Magnetic moments of Rb2VO3F (Pnma)

The starting structure is that of Rb2PO3F (Pnma), with P replaced by V.

Method
VASP relaxed the atoms and the lattice in PBE+U, with PBE PAW potentials (O, F, V_pv, Rb_sv), a 520 eV cutoff, Gaussian smearing of 0.05 eV, U = 3.25 eV on V d and 3×4×2 k-points along the computed cell's own vectors. r2SCAN was run once at that geometry, with no U, from the same starting spins. The spins are collinear and spin–orbit coupling is left out, so no moment has an orbital part. An atom's moment is the part within a sphere round it, so the atoms' moments needn't add up to the cell's.

Computing times, on virtual CPUs of a shared server
Method | k-points | Work | Runs | Total CPU time
PBE+U (VASP) | 3×4×2 | 1 cell of 28 atoms, relaxed | 4 | 5.1 h
r2SCAN (VASP) | 3×4×2 | 1 cell of 28 atoms, fixed geometry | 1 | 3 h
A total includes any relaxation, mostly from another method's geometry, and further runs for band edges, spin states, other properties or references, whose cells and meshes can differ.

The PBE+U formation energy is against the pure elements, each relaxed by the same method but with no U on V. It includes the fitted corrections of Wang et al. (2021) that the Materials Project uses: −0.687 eV for each O, −0.462 eV for each F and −1.700 eV for each V. In a test on known compounds, such values lay typically 0.05 eV per atom from measured enthalpies, and over 0.18 in one case of ten. It doesn't show whether the crystal is stable against other compounds.

Structure
The crystal is orthorhombic, Pnma (No. 62), with a = 8.368 Å, b = 6.492 Å, c = 10.908 Å. These and the sites are of the conventional cell, and the computed one has 28 atoms.

Element | Site | Position | Spin moment in PBE+U (μB) | Spin moment in r2SCAN (μB)
O | 4c | 0.1535, 3/4, 0.0315 | 0.00 | 0.00
O | 8d | 0.2542, 0.0349, 0.3196 | 0.00 | 0.00
F | 4c | 0.0124, 1/4, 0.4599 | 0.00 | 0.00
V | 4c | 0.2242, 1/4, 0.4061 | 0.00 | 0.00
Rb | 4c | 0.1790, 1/4, 0.0688 | 0.00 | 0.00
Rb | 4c | 0.0108, 1/4, 0.7251 | 0.00 | 0.00

Results
Net spin moment of the 28-atom cell: PBE+U gives 0.00 μB, r2SCAN gives 0.01 μB
Formation energy: PBE+U gives −2.548 eV/atom
Volume: PBE+U gives 21.16 Å³ per atom

In PBE+U the state given has no atom with a moment of 0.1 μB or more, and a gap at the computed k-points. Its spins started with sizes of 3 μB on V. The crystal was first relaxed from a start with parallel spins, and two other patterns of signs were then tried at that geometry. Both ended with much the same moments as the first. An order that wasn't tried may lie lower. The relaxation kept the symmetry of the atoms and their starting spins. Any distortions of under 0.02 Å were then averaged out.